Ge2SnS3Se3 (P3m1)

This crystal was built from Hf2SnS3Se3 (P3m1; itself made from HfS2 by substitution) by replacing Hf by Ge.

We optimised the atoms and lattice with plane-wave r2SCAN+rVV10 in VASP, keeping the symmetry. We then ran the hybrid HSE06 (VASP) and LAK (VASP) on the result. For comparison we relaxed it with rev-vdW-DF2 (VASP).

Computing times, on virtual CPUs of a shared Intel Xeon server
Method | k-points | One run
r2SCAN+rVV10 (VASP) | 10×10×2 | 4.5 min on 2 CPUs
rev-vdW-DF2 (VASP) | 10×10×2 | 1.7 min on 6 CPUs
LAK (VASP) | 10×10×2 | 11 min on 1 CPU
TASK (VASP) | 10×10×2 | 24 min on 1 CPU
HSE06 (VASP) | 10×10×2 | 26 min on 16 CPUs
HSE12s (VASP) | 6×6×1 | 16 min on 8 CPUs
One run is the wall time to compute the 9-atom cell from scratch, at fixed geometry with those k-points, plus any analysis of its bands, orbitals and charges, which differs between methods. HSE06 (VASP) takes its exact exchange from every second k-point along each axis.

The formation energy's elemental references include the S8 molecule.

The crystal is trigonal (P3m1). Its primitive cell in fractional coordinates:
a, b, c = 3.589, 3.589, 18.152 Å; α, β, γ = 90°, 90°, 120°
S 0.6667 0.3333 0.2527
S 0.3333 0.6667 0.0862
S 0.6667 0.3333 0.9219
Se 0.6667 0.3333 0.5841
Se 0.3333 0.6667 0.4087
Se 0.3333 0.6667 0.7487
Sn 0 0 0.0042
Ge 0 0 0.3269
Ge 0 0 0.6665

Sn has 6 S at 2.55 Å.

Method | Band gap (eV) | Formation energy (eV/atom) | Volume per atom (Å³)
r2SCAN+rVV10 | 0.14 | −0.323 | 22.49
HSE06 | 0.53 | n/a | n/a
rev-vdW-DF2 | 0.00 | −0.276 | 22.48
LAK | 0.36 | n/a | n/a